Hf2TiVO8 (C2/m)

The starting structure is that of TiO2 (P4_2/mnm), with 1/2 of the Ti replaced by Hf and 1/4 of the Ti replaced by V in one ordered arrangement.

VASP relaxed the cell in PBEsol, with PBE PAW potentials (O, Ti_sv, V_sv, Hf_pv), a 520 eV cutoff, Gaussian smearing of 0.1 eV. That geometry also served for r2SCAN (VASP). A copy was also relaxed with the machine-learned potential PET-OMat-S.

Computing times, on virtual CPUs of a shared server
Method | k-points | One run
PBEsol (VASP) | 6×6×7 | 3.7 min on 8 CPUs
r2SCAN (VASP) | 6×6×7 | 5.3 min on 16 CPUs
PET-OMat-S | n/a | under 1 s on 1 CPU
One run is the wall time to compute the 12-atom cell from scratch, at fixed geometry with those k-points, plus any analysis of its bands, orbitals and charges, which differs between methods.

The spins were started parallel, and another order may lie lower. The k-mesh alone can make changes of about 3% in the density of states, so its trend here is hardly resolved.

The crystal is monoclinic (C2/m). Its primitive cell in fractional coordinates:
a, b, c = 5.595, 5.595, 4.664 Å; α, β, γ = 90.54°, 90.54°, 66.94°
O 0.148 0.148 0.2976
O 0.6554 0.1579 0.1877
O 0.3446 0.8421 0.8123
O 0.3542 0.3542 0.7112
O 0.6458 0.6458 0.2888
O 0.1579 0.6554 0.1877
O 0.8421 0.3446 0.8123
O 0.852 0.852 0.7024
Ti 0 0 0
V 0.5 0.5 0
Hf 0.5 0 0.5
Hf 0 0.5 0.5

Band gap (eV): PBEsol gives 0.00, r2SCAN gives 0.58
Formation energy (eV/atom): PBEsol gives −3.145
Spin moment per atom (μB): PBEsol gives 0.08, r2SCAN gives 0.08
Volume per atom (Å³): PBEsol gives 11.19, PET-OMat-S gives 11.63
Bulk modulus (GPa): PET-OMat-S gives 212

It has no band gap in PBEsol, and the states at the Fermi level are mainly V d.

At 0 K, PET-OMat-S finds it unstable, with imaginary vibration at the zone centre (down to 78i cm⁻¹).